Relaxed structures: InTe

In InTe, a fraction x of the Te atoms was replaced by Se. Every composition used one cell of 8 atoms with 4 of these sites, and the atoms and the lattice relaxed.

InTe (C2/m), relaxed in r2SCAN+D3(BJ) (VASP):
{"group": "C2/m", "cell": {"a": 7.487, "b": 4.327, "c": 9.261, "beta": 105.63}, "sites": [["In", "4i", 0.0518, 0, 0.1557], ["Te", "4i", 0.2303, 0, 0.6903]]}

InTe (C2/m), relaxed in rev-vdW-DF2 (VASP):
{"group": "C2/m", "cell": {"a": 7.542, "b": 4.36, "c": 9.198, "beta": 105.86}, "sites": [["In", "4i", 0.0529, 0, 0.1583], ["Te", "4i", 0.228, 0, 0.6839]]}

InTe (C2/m), relaxed in vdW-DF2 (VASP):
{"group": "C2/m", "cell": {"a": 7.916, "b": 4.574, "c": 9.569, "beta": 105.94}, "sites": [["In", "4i", 0.0526, 0, 0.1582], ["Te", "4i", 0.231, 0, 0.6915]]}

In2TeSe (P2/m), relaxed in r2SCAN+D3(BJ) (VASP):
{"group": "P2/m", "cell": {"a": 7.2, "b": 4.19, "c": 9.014, "beta": 103.68}, "sites": [["In", "2m", 0.0414, 0, 0.1585], ["In", "2n", 0.4501, 0.5, 0.8409], ["Se", "2m", 0.2478, 0, 0.7061], ["Te", "2n", 0.2598, 0.5, 0.3248]]}

In2TeSe (P2/m), relaxed in rev-vdW-DF2 (VASP):
{"group": "P2/m", "cell": {"a": 7.254, "b": 4.227, "c": 8.954, "beta": 103.79}, "sites": [["In", "2m", 0.0418, 0, 0.1608], ["In", "2n", 0.45, 0.5, 0.8385], ["Se", "2m", 0.2468, 0, 0.6999], ["Te", "2n", 0.2605, 0.5, 0.3307]]}

In2TeSe (P2/m), relaxed in vdW-DF2 (VASP):
{"group": "P2/m", "cell": {"a": 7.605, "b": 4.436, "c": 9.225, "beta": 102.77}, "sites": [["In", "2m", 0.038, 0, 0.1615], ["In", "2n", 0.4541, 0.5, 0.8381], ["Se", "2m", 0.2564, 0, 0.7071], ["Te", "2n", 0.2503, 0.5, 0.325]]}

InSe (C2/m), relaxed in rev-vdW-DF2 (VASP):
{"group": "C2/m", "cell": {"a": 7.038, "b": 4.066, "c": 8.739, "beta": 105.57}, "sites": [["In", "4i", 0.0555, 0, 0.1666], ["Se", "4i", 0.2271, 0, 0.6809]]}
